Crystal record: Cu4Al4Te3SeS4 (P1)

This crystal was built from CuBSe2 (I-42d) by making a 2 + 2 superlattice of Se and S (001) planes, then replacing B by Al, then replacing 75% of the Se by Te in an ordered pattern.

Structure relaxed by r2SCAN in the program VASP. Also run on that structure: the hybrid HSE06 (VASP).

Computing times, on virtual CPUs of a shared Intel Xeon server
Method | k-points | One run
r2SCAN (VASP) | 5×5×2 | not given
r2SCAN (GPAW) | 5×5×2 | 12 min on 8 CPUs
r2SCAN-L (VASP) | 5×5×2 | not given
HSE12 (VASP) | 3×3×1 | not given
HSE06 (VASP) | 3×3×1 | not given
One run is the wall time to compute the 16-atom cell from scratch, at fixed geometry with those k-points, plus any analysis of its bands, orbitals and charges, which differs between methods.

Spin-orbit coupling is left out of the properties listed below, though the crystal holds Te. The formation energy's elemental references include the S8 molecule.

Band gap (eV): r2SCAN gives 1.59, HSE06 gives 2.19
Formation energy (eV/atom): r2SCAN gives −0.697
Volume per atom (Å³): r2SCAN gives 21.90
Harmonic-mean electron mass (m_e): r2SCAN gives 0.217

In r2SCAN the gap is nearly direct in this ordered cell; the valence edge is mainly Cu d and Te p. Local-orbital LDA in the program GPAW disagrees on the band gap, giving 0.98 eV.

At 0 K, the machine-learned potential PET-MAD-S 1.6+D3(BJ) finds no imaginary vibration in a supercell of 64 atoms. Its r2SCAN energy of mixing from CuAlSeS and CuAlTeS in the P-4 structure is +5 meV/atom.

The crystal is triclinic (P1). Its primitive cell in fractional coordinates:
a, b, c = 5.64, 5.63, 11.032 Å; α, β, γ = 89.94°, 89.74°, 90.02°
Al 0.9898 0.4938 0.7256
Al 0.4986 0.9947 0.2796
Al 0.515 0.489 0.9923
Al 0.9988 0.9961 0.5027
Cu 0.5096 0.0116 0.7142
Cu 0.0008 0.5005 0.2914
Cu 0.988 0.0189 0.9908
Cu 0.5001 0.493 0.5031
S 0.2303 0.2505 0.6121
S 0.7479 0.2323 0.3926
S 0.7597 0.7462 0.6118
S 0.2524 0.7603 0.395
Te 0.7671 0.7476 0.1371
Te 0.2538 0.7625 0.8586
Te 0.2413 0.2537 0.1382
Se 0.7467 0.2495 0.855